Relaxed structures: Ta8Ag

Films of Ta8Ag were cut with (100) or (110) faces. Each has the bulk's composition, and bare surfaces. The in-plane lattice was held at the bulk's, and all atoms relaxed.

Ta8Ag (I4/mmm), relaxed in PBEsol:
{"group": "I4/mmm", "cell": {"a": 9.646, "c": 3.401}, "sites": [["Ag", "2a", 0, 0, 0], ["Ta", "8h", 0.1691, 0.1691, 0.5], ["Ta", "8i", 0, 0.332, 0]]}

The (100) surface of Ta8Ag (I4/mmm), 9.6 Å film, relaxed in r2SCAN:
18
Lattice="9.6965 0 0 0 3.4368 0 0 0 21.0851" pbc="T T F"
Ta 0 0 6.538
Ta 2.953 0 6.651
Ta 6.744 0 6.651
Ag 4.848 1.718 7.971
Ta 1.573 1.718 8.143
Ta 8.124 1.718 8.143
Ta 3.228 0 9.688
Ta 6.469 0 9.688
Ta 0 0 9.76
Ta 4.848 1.718 11.325
Ta 1.621 1.718 11.397
Ta 8.076 1.718 11.397
Ta 3.275 0 12.942
Ta 6.421 0 12.942
Ag 0 0 13.114
Ta 1.896 1.718 14.434
Ta 7.801 1.718 14.434
Ta 4.848 1.718 14.547

The (100) surface of Ta8Ag (I4/mmm), 9.6 Å film, relaxed in PBEsol:
18
Lattice="9.6465 0 0 0 3.4007 0 0 0 21.0851" pbc="T T F"
Ta 0 0 6.559
Ta 2.948 0 6.654
Ta 6.698 0 6.654
Ag 4.823 1.7 8.001
Ta 1.571 1.7 8.152
Ta 8.075 1.7 8.152
Ta 3.206 0 9.696
Ta 6.44 0 9.696
Ta 0 0 9.759
Ta 4.823 1.7 11.326
Ta 1.617 1.7 11.389
Ta 8.029 1.7 11.389
Ta 3.252 0 12.933
Ta 6.394 0 12.933
Ag 0 0 13.084
Ta 1.875 1.7 14.431
Ta 7.771 1.7 14.431
Ta 4.823 1.7 14.526

The (110) surface of Ta8Ag (I4/mmm), 13.6 Å film, relaxed in r2SCAN:
18
Lattice="7.0685 -0.0088 0 -0.8314 3.3348 0 0 0 24.434" pbc="T T F"
Ta 0 0 6.581
Ta 4.434 1.105 6.574
Ta 1.803 2.221 6.574
Ta 2.218 0.553 8.767
Ag -0.416 1.667 8.845
Ta 4.019 2.773 8.767
Ta 0 0 11.119
Ta 4.445 1.108 11.068
Ta 1.792 2.218 11.068
Ta -0.416 1.667 13.315
Ta 2.208 0.55 13.366
Ta 4.029 2.775 13.366
Ag 0 0 15.589
Ta 4.434 1.106 15.667
Ta 1.803 2.22 15.667
Ta 2.219 0.553 17.86
Ta -0.416 1.667 17.853
Ta 4.018 2.773 17.86

The (110) surface of Ta8Ag (I4/mmm), 13.6 Å film, relaxed in PBEsol:
18
Lattice="7.0298 0.0002 0 -0.8226 3.2997 0 0 0 24.434" pbc="T T F"
Ta 0 0 6.618
Ta 4.411 1.1 6.599
Ta 1.796 2.2 6.599
Ta 2.204 0.549 8.785
Ta 4.003 2.75 8.785
Ag -0.411 1.65 8.87
Ta 0 0 11.124
Ta 4.426 1.103 11.071
Ta 1.781 2.196 11.071
Ta -0.411 1.65 13.31
Ta 2.193 0.547 13.363
Ta 4.015 2.753 13.363
Ag 0 0 15.564
Ta 4.415 1.101 15.649
Ta 1.792 2.199 15.649
Ta 2.207 0.55 17.835
Ta -0.411 1.65 17.816
Ta 4 2.75 17.835
